Relaxed structures: In2Ge2O7

In In2Ge2O7 at 6 GPa, every Ge atom was replaced by Si, Sn or Hf. Each began in the structure of In2Ge2O7, and the atoms and the lattice relaxed at 6 GPa within its symmetry.

In2Ge2O7 (Fd-3m), at 6 GPa, relaxed in r2SCAN (VASP):
{"group": "Fd-3m", "origin": 2, "cell": {"a": 9.674}, "sites": [["Ge", "16d", 0, 0, 0.5], ["In", "16c", 0, 0, 0], ["O", "8a", 0.125, 0.125, 0.125], ["O", "48f", 0.0789, 0.375, 0.875]]}

In2Si2O7 (Fd-3m), at 6 GPa, relaxed in r2SCAN (VASP):
{"group": "Fd-3m", "origin": 2, "cell": {"a": 9.373}, "sites": [["In", "16c", 0, 0, 0], ["O", "8a", 0.125, 0.125, 0.125], ["O", "48f", 0.0711, 0.375, 0.875], ["Si", "16d", 0, 0, 0.5]]}

In2Sn2O7 (Fd-3m), at 6 GPa, relaxed in r2SCAN (VASP):
{"group": "Fd-3m", "origin": 2, "cell": {"a": 10.152}, "sites": [["In", "16c", 0, 0, 0], ["O", "8a", 0.125, 0.125, 0.125], ["O", "48f", 0.0923, 0.375, 0.875], ["Sn", "16d", 0, 0, 0.5]]}

In2Sn2O7 (Fd-3m), at 6 GPa, relaxed in PBEsol (VASP):
{"group": "Fd-3m", "origin": 2, "cell": {"a": 10.148}, "sites": [["In", "16c", 0, 0, 0], ["O", "8a", 0.125, 0.125, 0.125], ["O", "48f", 0.0936, 0.375, 0.875], ["Sn", "16d", 0, 0, 0.5]]}

In2Hf2O7 (Fd-3m), at 6 GPa, relaxed in r2SCAN (VASP):
{"group": "Fd-3m", "origin": 2, "cell": {"a": 10.199}, "sites": [["Hf", "16d", 0, 0, 0.5], ["In", "16c", 0, 0, 0], ["O", "8a", 0.125, 0.125, 0.125], ["O", "48f", 0.0929, 0.375, 0.875]]}

In2Hf2O7 (Fd-3m), at 6 GPa, relaxed in PBEsol (VASP):
{"group": "Fd-3m", "origin": 2, "cell": {"a": 10.18}, "sites": [["Hf", "16d", 0, 0, 0.5], ["In", "16c", 0, 0, 0], ["O", "8a", 0.125, 0.125, 0.125], ["O", "48f", 0.0936, 0.375, 0.875]]}
